Relaxed structures: Ca2PtSi

One point defect at a time was put into Ca2PtSi: Si vacancy; Ca vacancy (site 1 of 2); Si-on-Pt antisite. The perfect cell has 28 atoms. Its lattice was held, and the atoms relaxed.

Ca2PtSi (R3m), relaxed in r2SCAN:
{"group": "R3m", "cell": {"a": 4.172, "c": 22.832}, "sites": [["Ca", "3a", 0, 0, 0.831], ["Ca", "3a", 0, 0, 0.9987], ["Pt", "3a", 0, 0, 0.5819], ["Si", "3a", 0, 0, 0.2479]]}

Ca2PtSi (R3m), relaxed in PBEsol:
{"group": "R3m", "cell": {"a": 4.162, "c": 22.302}, "sites": [["Ca", "3a", 0, 0, 0.8309], ["Ca", "3a", 0, 0, 0.9989], ["Pt", "3a", 0, 0, 0.5819], ["Si", "3a", 0, 0, 0.2479]]}

A neutral Si vacancy in Ca2PtSi (R3m), 28-atom cell, relaxed in r2SCAN:
{"group": "R3", "cell": {"a": 11.037, "c": 22.832}, "sites": [["Ca", "3a", 0, 0, 0.002], ["Ca", "3a", 0, 0, 0.8299], ["Ca", "9b", 0.047, 0.8101, 0.6665], ["Ca", "9b", 0.0473, 0.808, 0.4956], ["Ca", "9b", 0.1477, 0.4383, 0.9941], ["Ca", "9b", 0.1493, 0.4379, 0.8359], ["Pt", "3a", 0, 0, 0.5803], ["Pt", "9b", 0.0506, 0.7947, 0.2484], ["Pt", "9b", 0.1481, 0.428, 0.5826], ["Si", "9b", 0.0522, 0.8176, 0.9156], ["Si", "9b", 0.141, 0.432, 0.2468]]}

A neutral Si vacancy in Ca2PtSi (R3m), 28-atom cell, relaxed in PBEsol:
{"group": "R3", "cell": {"a": 11.011, "c": 22.302}, "sites": [["Ca", "3a", 0, 0, 0.1704], ["Ca", "3a", 0, 0, 0.9982], ["Ca", "9b", 0.0429, 0.228, 0.6718], ["Ca", "9b", 0.0441, 0.2279, 0.8315], ["Ca", "9b", 0.141, 0.7134, 0.171], ["Ca", "9b", 0.1423, 0.7133, 0], ["Pt", "3a", 0, 0, 0.4193], ["Pt", "9b", 0.0539, 0.239, 0.0841], ["Pt", "9b", 0.1304, 0.7166, 0.4182], ["Si", "9b", 0.0431, 0.2354, 0.4196], ["Si", "9b", 0.1506, 0.7194, 0.7515]]}

A neutral Ca vacancy (site 1 of 2) in Ca2PtSi (R3m), 28-atom cell, relaxed in r2SCAN:
{"group": "R3", "cell": {"a": 11.037, "c": 22.832}, "sites": [["Ca", "3a", 0, 0, 0.8316], ["Ca", "9b", 0.0483, 0.8093, 0.6657], ["Ca", "9b", 0.0499, 0.8117, 0.4981], ["Ca", "9b", 0.137, 0.4225, 0.8317], ["Ca", "9b", 0.145, 0.4317, 0.9977], ["Pt", "3a", 0, 0, 0.583], ["Pt", "9b", 0.0452, 0.8068, 0.2467], ["Pt", "9b", 0.142, 0.4276, 0.5815], ["Si", "3a", 0, 0, 0.2441], ["Si", "9b", 0.0465, 0.8124, 0.9156], ["Si", "9b", 0.1438, 0.4285, 0.2492]]}

A neutral Ca vacancy (site 1 of 2) in Ca2PtSi (R3m), 28-atom cell, relaxed in PBEsol:
{"group": "R3", "cell": {"a": 11.011, "c": 22.302}, "sites": [["Ca", "3a", 0, 0, 0.1681], ["Ca", "9b", 0.046, 0.2344, 0.6689], ["Ca", "9b", 0.0479, 0.2432, 0.8353], ["Ca", "9b", 0.1433, 0.7154, 0.001], ["Ca", "9b", 0.1447, 0.7172, 0.1687], ["Pt", "3a", 0, 0, 0.4172], ["Pt", "9b", 0.0479, 0.24, 0.0852], ["Pt", "9b", 0.1393, 0.711, 0.4198], ["Si", "3a", 0, 0, 0.7557], ["Si", "9b", 0.0495, 0.2385, 0.4179], ["Si", "9b", 0.1469, 0.713, 0.7505]]}

A neutral Si-on-Pt antisite in Ca2PtSi (R3m), 28-atom cell, relaxed in r2SCAN:
{"group": "R3", "cell": {"a": 11.037, "c": 22.832}, "sites": [["Ca", "3a", 0, 0, 0.6874], ["Ca", "3a", 0, 0, 0.8558], ["Ca", "9b", 0.0486, 0.8066, 0.3527], ["Ca", "9b", 0.0495, 0.8069, 0.5247], ["Ca", "9b", 0.1417, 0.4292, 0.856], ["Ca", "9b", 0.1422, 0.4304, 0.6881], ["Pt", "9b", 0.0471, 0.8072, 0.1062], ["Pt", "9b", 0.1431, 0.4251, 0.4388], ["Si", "3a", 0, 0, 0.1054], ["Si", "3a", 0, 0, 0.4396], ["Si", "9b", 0.0505, 0.8137, 0.7714], ["Si", "9b", 0.1453, 0.4303, 0.1049]]}

A neutral Si-on-Pt antisite in Ca2PtSi (R3m), 28-atom cell, relaxed in PBEsol:
{"group": "R3", "cell": {"a": 11.011, "c": 22.302}, "sites": [["Ca", "3a", 0, 0, 0.5724], ["Ca", "3a", 0, 0, 0.7417], ["Ca", "9b", 0.0452, 0.2362, 0.4077], ["Ca", "9b", 0.046, 0.2377, 0.2387], ["Ca", "9b", 0.1405, 0.7151, 0.743], ["Ca", "9b", 0.1406, 0.716, 0.57], ["Pt", "9b", 0.051, 0.241, 0.6565], ["Pt", "9b", 0.1411, 0.7141, 0.9888], ["Si", "3a", 0, 0, 0.3231], ["Si", "3a", 0, 0, 0.9888], ["Si", "9b", 0.048, 0.2362, 0.9904], ["Si", "9b", 0.1465, 0.7171, 0.324]]}
